Relaxed structures: Sc2HfIr3

Films of Sc2HfIr3 were cut with (110) or (101) faces. Each has the bulk's composition, and bare surfaces. Indices refer to the conventional cell of the ordered crystal (P4/mmm). On the cubic axes of the simpler crystal in which Sc and Hf aren't told apart, (110) is of the type {110} and (101) is of the type {310}. The in-plane lattice was held at the bulk's, and all atoms relaxed.

Sc2HfIr3 (P4/mmm), relaxed in PBEsol (VASP):
{"group": "P4/mmm", "cell": {"a": 3.114, "c": 10.247}, "sites": [["Hf", "1a", 0, 0, 0], ["Ir", "1d", 0.5, 0.5, 0.5], ["Ir", "2h", 0.5, 0.5, 0.1649], ["Sc", "2g", 0, 0, 0.3374]]}

The (110) surface of Sc2HfIr3 (P4/mmm), 8.8 Å film, relaxed in r2SCAN (VASP):
24
Lattice="10.336 0 0 0 4.4387 0 0 0 19.6051" pbc="T T F"
Sc 3.423 2.219 6.324
Sc 6.913 2.219 6.324
Hf 0 2.219 6.351
Ir 1.635 0 6.602
Ir 5.168 0 6.622
Ir 8.701 0 6.602
Hf 0 0 8.66
Sc 3.47 0 8.658
Sc 6.866 0 8.658
Ir 1.656 2.219 8.665
Ir 5.168 2.219 8.662
Ir 8.68 2.219 8.665
Ir 1.656 0 10.94
Ir 5.168 0 10.943
Ir 8.68 0 10.94
Hf 0 2.219 10.945
Sc 3.47 2.219 10.947
Sc 6.866 2.219 10.947
Ir 1.635 2.219 13.003
Ir 5.168 2.219 12.983
Ir 8.701 2.219 13.003
Hf 0 0 13.254
Sc 3.423 0 13.281
Sc 6.913 0 13.281

The (110) surface of Sc2HfIr3 (P4/mmm), 8.8 Å film, relaxed in PBEsol (VASP):
24
Lattice="10.2469 0 0 0 4.4033 0 0 0 19.6051" pbc="T T F"
Hf 0 2.202 6.371
Sc 3.404 2.202 6.355
Sc 6.843 2.202 6.355
Ir 1.636 0 6.628
Ir 8.611 0 6.628
Ir 5.123 0 6.652
Hf 0 0 8.672
Sc 3.442 0 8.673
Sc 6.805 0 8.673
Ir 1.656 2.202 8.669
Ir 5.123 2.202 8.669
Ir 8.591 2.202 8.669
Ir 1.656 0 10.936
Ir 5.123 0 10.936
Ir 8.591 0 10.936
Hf 0 2.202 10.933
Sc 3.442 2.202 10.932
Sc 6.805 2.202 10.932
Ir 1.636 2.202 12.977
Ir 5.123 2.202 12.953
Ir 8.611 2.202 12.977
Hf 0 0 13.234
Sc 3.404 0 13.25
Sc 6.843 0 13.25

The (101) surface of Sc2HfIr3 (P4/mmm), 11.9 Å film, relaxed in r2SCAN (VASP):
24
Lattice="10.802 0 0 0 3.1386 0 0 0 23.9478" pbc="T T F"
Sc 6.492 0 6.512
Ir 1.096 1.569 6.671
Hf 10 0 7.395
Ir 4.716 1.569 7.585
Sc 2.537 0 8.338
Ir 7.878 1.569 8.365
Sc 5.689 0 9.529
Ir 0.248 1.569 9.46
Hf 8.978 0 10.417
Ir 3.563 1.569 10.465
Sc 1.533 0 11.447
Ir 6.953 1.569 11.539
Ir 10.085 1.569 12.409
Sc 4.703 0 12.501
Hf 8.06 0 13.531
Ir 2.673 1.569 13.483
Sc 0.547 0 14.419
Ir 5.988 1.569 14.488
Sc 3.699 0 15.61
Ir 9.16 1.569 15.583
Ir 1.52 1.569 16.362
Hf 7.038 0 16.553
Ir 5.14 1.569 17.277
Sc 10.546 0 17.436

The (101) surface of Sc2HfIr3 (P4/mmm), 11.9 Å film, relaxed in PBEsol (VASP):
24
Lattice="10.7095 0 0 0 3.1136 0 0 0 23.9478" pbc="T T F"
Sc 6.436 0 6.541
Ir 1.11 1.557 6.711
Hf 9.911 0 7.413
Ir 4.674 1.557 7.613
Sc 2.512 0 8.368
Ir 7.787 1.557 8.39
Sc 5.644 0 9.545
Ir 0.259 1.557 9.476
Hf 8.901 0 10.422
Ir 3.538 1.557 10.477
Sc 1.518 0 11.45
Ir 6.882 1.557 11.545
Ir 10.01 1.557 12.403
Sc 4.664 0 12.498
Hf 7.991 0 13.526
Ir 2.645 1.557 13.471
Sc 0.539 0 14.403
Ir 5.923 1.557 14.472
Sc 3.671 0 15.579
Ir 9.105 1.557 15.558
Ir 1.509 1.557 16.335
Hf 6.982 0 16.535
Ir 5.073 1.557 17.237
Sc 10.456 0 17.407
